Tetragonal W3Mo3Ru2 from first principles

W3Mo3Ru2 was derived from W3Mo3Pt2 (P-4m2; itself made from Mo3Pt by substitution) by replacing Pt by Ru.

Method
Our DFT code relaxed the cell in r2SCAN, with our DFT code's soft PAW datasets, plane waves to 500 eV, Gaussian smearing of 0.1 eV. A copy was also relaxed with the hybrid HSE06 (our DFT code) and PBEsol (our DFT code).

Computing times, on virtual CPUs of a shared AMD EPYC server
Method | k-points | One run
r2SCAN (our DFT code) | 9×9×5 | 59 s on 1 CPU
r2SCAN (GPAW) | 9×9×5 | not given
PBEsol (our DFT code) | 9×9×5 | 36 s on 1 CPU
r2SCAN+SOC (our DFT code) | 9×9×5 | 82 s on 2 CPUs
HSE06 (our DFT code) | 7×7×4 | 64 s on 4 CPUs
One run is the wall time to compute the 8-atom cell from scratch, at fixed geometry with those k-points, plus any analysis of its bands, orbitals and charges, which differs between methods.

A machine-learned potential finds that this structure, once disturbed, distorts and gains at least 15 meV per atom. HSE06 tends to make a metal's bands too wide and its moments too large, so a GGA is often nearer to measurement. The density of states is a broadened average over interpolated bands, and can be 20% or more from the value at the Fermi level itself.

Structure
The crystal is tetragonal (P-4m2). Its primitive cell in JSON:
{"lattice_angstrom": [[3.9322, 0.0, 0.0], [0.0, 3.9322, 0.0], [0.0, 0.0, 7.9271]], "species": ["Mo", "Mo", "Mo", "W", "W", "W", "Ru", "Ru"], "fractional": [[0.0, 0.5, 0.2511], [0.5, 0.5, 0.5], [0.5, 0.0, 0.7489], [0.5, 0.5, 0.0], [0.5, 0.0, 0.2513], [0.0, 0.5, 0.7487], [0.0, 0.0, 0.0], [0.0, 0.0, 0.5]]}

Stability
At 0 K, PBEsol finds no imaginary vibration at the zone centre, though the machine-learned potential PET-OMat-S finds it unstable, with imaginary vibration in a supercell of 32 atoms (down to 60i cm⁻¹). In r2SCAN it is unstable against its elements.

Properties
Property | Method and value
Formation energy (eV/atom) | r2SCAN gives 0.280, HSE06 gives 0.340, PBEsol gives 0.239
Volume per atom (Å³) | r2SCAN gives 15.32, HSE06 gives 15.11, PBEsol gives 15.08
Bulk modulus (GPa) | PBEsol gives 299
Density of states at E_F (states/eV per atom) | r2SCAN gives 1.01, HSE06 gives 0.84, PBEsol gives 1.05

It has no band gap in r2SCAN, and the states at the Fermi level are mainly Mo d, W d and Ru d. It has none in HSE06 either.